Relaxed structures: Ni4GeSi3

The amount of Pd in Ni4GeSi3 was varied, by putting it in place of one Ni atom (next to 1 Ge, 6 Ni and 6 Si) in cells of 32, 16 and 8 atoms. In each cell the atoms and the lattice relaxed.

Pd substituting for Ni (next to 1 Ge, 6 Ni and 6 Si) in Ni4GeSi3 (R3), 6.25% Pd, relaxed in PBEsol (VASP):
{"group": "R3", "cell": {"a": 12.774, "c": 7.969}, "sites": [["Ge", "3a", 0, 0, 0.1623], ["Ge", "9b", 0.1684, 0.8313, 0.4863], ["Ni", "9b", 0.0118, 0.6301, 0.387], ["Ni", "9b", 0.0129, 0.1337, 0.3854], ["Ni", "9b", 0.037, 0.2163, 0.7139], ["Ni", "9b", 0.1658, 0.3336, 0.1809], ["Ni", "9b", 0.1783, 0.4633, 0.7253], ["Pd", "3a", 0, 0, 0.8476], ["Si", "9b", 0.0514, 0.3518, 0.9481], ["Si", "9b", 0.0583, 0.8513, 0.9493], ["Si", "9b", 0.1371, 0.1176, 0.6051], ["Si", "9b", 0.1462, 0.6981, 0.9486]]}

Pd substituting for Ni (next to 1 Ge, 6 Ni and 6 Si) in Ni4GeSi3 (R3), 12.5% Pd, relaxed in PBEsol (VASP):
{"group": "R3", "cell": {"a": 6.411, "c": 16.056}, "sites": [["Ge", "3a", 0, 0, 0.4192], ["Ge", "3a", 0, 0, 0.9229], ["Ni", "3a", 0, 0, 0.0756], ["Ni", "9b", 0.0955, 0.4031, 0.9739], ["Ni", "9b", 0.0983, 0.4058, 0.4728], ["Pd", "3a", 0, 0, 0.5759], ["Si", "9b", 0.0331, 0.7782, 0.1925], ["Si", "9b", 0.0393, 0.765, 0.6963]]}

Pd substituting for Ni (next to 1 Ge, 6 Ni and 6 Si) in Ni4GeSi3 (R3), 25% Pd, relaxed in PBEsol (VASP):
{"group": "R3", "cell": {"a": 6.457, "c": 8.165}, "sites": [["Ge", "3a", 0, 0, 0.1631], ["Ni", "9b", 0.0972, 0.6927, 0.0544], ["Pd", "3a", 0, 0, 0.8512], ["Si", "9b", 0.0308, 0.2599, 0.6075]]}
